Relaxed structures: In5Ga3Se7S

One point defect at a time was put into In5Ga3Se7S: Se interstitial; In interstitial. The perfect cell has 32 atoms. Its lattice was held, and the atoms relaxed.

A neutral Se interstitial in In5Ga3Se7S (P1), 32-atom cell, relaxed in r2SCAN+D3(BJ):
33
Lattice="-0.0001 7.7892 0 1.3244 -3.8946 -6.6191 -16.9454 -1.947 0.0272" pbc="T T T"
Se -8.842 -3.838 -6.355
Se -8.854 0.048 -6.361
S -0.583 1.968 -5.925
S -0.279 -1.889 -5.657
In -4.485 -0.151 -5.574
In -4.477 -3.899 -5.548
In -1.764 3.968 -4.969
Ga -13.175 -3.835 -4.927
Ga -13.161 0.05 -4.924
In -1.781 0.005 -4.893
In -10.616 -3.853 -4.427
In -10.609 0.042 -4.421
Se -14.464 -1.886 -4.031
Se -14.45 1.994 -4.039
Se -6.41 -0.384 -3.625
Se -6.216 3.712 -3.521
Se -9.524 -1.91 -3.058
Se -9.53 1.993 -3.063
Se -4.432 0.615 -2.735
Se -0.877 4.141 -2.511
Se -1.089 0.128 -2.358
Ga -5.357 5.612 -2.273
Ga -4.997 2.617 -1.725
In -2.745 5.886 -1.713
Ga -13.824 -1.884 -1.613
Ga -13.824 2.009 -1.613
In -2.308 2.299 -1.403
In -11.259 -1.89 -1.099
In -11.264 1.996 -1.11
Se -15.12 0.063 -0.727
Se -15.113 3.958 -0.721
Se -6.922 1.866 -0.414
Se -6.814 5.77 -0.292

A neutral Se interstitial in In5Ga3Se7S (P1), 32-atom cell, relaxed in rVV10:
33
Lattice="0.0005 7.9612 0 1.3547 -3.9805 -6.7723 -16.941 -1.9914 0.1073" pbc="T T T"
Se -8.772 0.054 -6.452
Se -8.757 -3.913 -6.441
S -0.496 2.017 -6.041
S -0.206 -1.943 -5.775
In -4.475 -0.179 -5.711
In -4.478 3.942 -5.629
In -1.712 4.042 -5.059
Ga -13.178 -3.915 -4.977
In -1.717 0.008 -4.998
Ga -13.163 0.056 -4.975
In -10.568 -3.935 -4.471
In -10.564 0.052 -4.467
Se -14.5 -1.921 -4.062
Se -14.486 2.041 -4.07
Se -6.448 -0.39 -3.687
Se -6.248 3.786 -3.555
Se -9.459 -1.946 -3.078
Se -9.459 2.042 -3.078
Se -4.393 0.635 -2.852
Se -0.823 4.262 -2.547
Se -1.012 0.123 -2.404
Ga -5.415 5.748 -2.278
Ga -4.976 2.645 -1.74
In -2.741 6.037 -1.715
Ga -13.837 -1.919 -1.587
Ga -13.836 2.06 -1.588
In -2.24 2.345 -1.421
In -11.22 -1.923 -1.065
In -11.226 2.047 -1.081
Se -15.166 0.07 -0.681
Se -15.162 4.052 -0.674
Se -6.952 1.858 -0.411
Se -6.901 5.882 -0.246

A neutral In interstitial in In5Ga3Se7S (P1), 32-atom cell, relaxed in r2SCAN+D3(BJ):
33
Lattice="-0.0001 7.7892 0 1.3244 -3.8946 -6.6191 -16.9454 -1.947 0.0272" pbc="T T T"
Se -9.025 -3.843 -6.419
Se -8.985 -0.036 -6.416
S -0.266 -1.961 -5.854
S -0.264 1.919 -5.822
In -4.261 -3.853 -5.54
In -4.281 -0.055 -5.549
Ga -13.303 -0.002 -4.954
In -1.594 -0.029 -4.971
In -1.572 3.883 -4.969
Ga -13.29 -3.874 -4.947
In -7.485 1.974 -4.903
In -10.747 -3.819 -4.411
In -10.746 -0.054 -4.437
Se -14.575 -1.944 -4.066
Se -14.567 1.969 -4.095
Se -5.856 -0.038 -3.4
Se -5.84 3.927 -3.39
Se -9.52 -1.928 -3.063
Se -9.711 1.955 -3.051
Se -0.913 0.008 -2.46
Se -0.91 3.84 -2.451
Ga -5.058 1.94 -2.103
Ga -4.929 5.852 -2.112
Ga -13.93 -1.945 -1.666
Ga -14.084 1.972 -1.666
In -2.489 1.923 -1.596
In -2.388 5.824 -1.591
In -11.367 -1.953 -1.199
In -11.557 1.969 -1.161
Se -15.217 -0.023 -0.736
Se -15.247 3.953 -0.743
Se -6.754 1.93 -0.334
Se -6.621 5.838 -0.328

A neutral In interstitial in In5Ga3Se7S (P1), 32-atom cell, relaxed in rVV10:
33
Lattice="0.0005 7.9612 0 1.3547 -3.9805 -6.7723 -16.941 -1.9914 0.1073" pbc="T T T"
Se -8.961 -3.907 -6.515
Se -8.909 -0.052 -6.524
S -0.194 -2.007 -5.973
S -0.205 1.953 -5.939
In -4.291 -0.064 -5.661
In -4.262 -3.921 -5.64
In -1.554 -0.042 -5.073
In -1.522 3.966 -5.075
Ga -13.279 -3.956 -5.002
Ga -13.296 -0.01 -5.005
In -7.458 2.028 -4.972
In -10.687 -0.066 -4.48
In -10.691 -3.894 -4.439
Se -14.609 -1.993 -4.102
Se -14.594 2.013 -4.135
Se -5.879 -0.05 -3.45
Se -5.853 4.029 -3.427
Se -9.418 -1.97 -3.067
Se -9.668 1.994 -3.046
Se -0.849 0.011 -2.51
Se -0.852 3.917 -2.502
Ga -5.07 1.98 -2.117
Ga -4.917 5.994 -2.128
Ga -13.928 -1.992 -1.652
Ga -14.131 2.012 -1.653
In -2.455 1.958 -1.611
In -2.33 5.952 -1.61
In -11.315 -1.99 -1.172
In -11.561 2.014 -1.131
Se -15.257 -0.035 -0.694
Se -15.293 4.041 -0.699
Se -6.827 1.968 -0.325
Se -6.646 5.976 -0.315
